Relaxed structures: GeSi9

In GeSi9, one Si atom in 27 (site 4 of 9) was replaced by P or As. All runs used one cell of 30 atoms, in which the atoms and the lattice relaxed.

P substituting for Si (site 4 of 9) in GeSi9 (R3m), 1 in 27, relaxed in PBE (VASP):
30
Lattice="-5.8064 -3.3523 0.0158 5.8122 -3.3624 -0.0079 1.9033 1.0988 15.7908" pbc="T T T"
Si 0.007 -4.479 0.82
Si 3.876 -4.476 0.812
Si 1.933 -1.123 0.805
Si -3.862 -2.242 1.601
Si -0.007 -2.243 1.592
Si 3.873 -2.23 1.586
Si 1.934 -5.6 3.961
Si -0.001 -2.24 3.96
Si 3.869 -2.246 3.953
Si -1.938 -3.358 4.74
Si 1.933 -3.363 4.706
Si -0.007 -0.004 4.706
Si 1.923 -3.365 7.048
Si -0.013 -0.011 7.048
P -1.949 -3.364 7.088
Si -0.018 -4.484 7.848
Si -1.952 -1.132 7.848
Si 1.928 -1.126 7.846
Ge -0.036 -4.481 10.263
Ge -1.959 -1.149 10.263
Ge 1.925 -1.128 10.26
Si 1.909 -5.607 11.097
Si 3.85 -2.264 11.089
Si -0.017 -2.249 11.103
Si 3.845 -2.264 13.449
Si 1.907 -5.612 13.457
Si -0.024 -2.253 13.466
Si -1.966 -3.374 14.24
Si 1.912 -3.378 14.245
Si 5.782 -3.377 14.237

As substituting for Si (site 4 of 9) in GeSi9 (R3m), 1 in 27, relaxed in PBE (VASP):
30
Lattice="-5.8287 -3.3652 0.0097 5.8319 -3.3707 -0.0049 1.923 1.1103 15.8457" pbc="T T T"
Si 0.001 -4.49 0.811
Si -1.943 -1.123 0.811
Si 1.944 -1.124 0.808
Si -3.884 -2.245 1.587
Si -0.002 -2.247 1.582
Si 3.888 -2.245 1.577
Si 1.933 -5.609 3.95
Si 3.886 -2.261 3.945
Si 0.01 -2.24 3.949
Si -1.943 -3.368 4.659
Si 1.941 -3.37 4.718
Si -0.003 -0.003 4.718
As -1.952 -3.373 7.108
Si 1.933 -3.372 7.071
Si -0.008 -0.009 7.071
Si 0.058 -4.536 7.905
Si 3.877 -4.421 7.901
Si 1.868 -1.167 7.907
Ge -0.016 -4.498 10.318
Ge -1.958 -1.134 10.318
Ge 1.931 -1.131 10.317
Si 1.93 -5.623 11.149
Si 3.873 -2.257 11.145
Si -0.014 -2.254 11.151
Si -3.905 -2.254 13.517
Si -0.018 -2.256 13.514
Si 3.869 -2.258 13.507
Si -1.961 -3.378 14.293
Si 1.927 -3.38 14.289
Si 5.813 -3.381 14.284
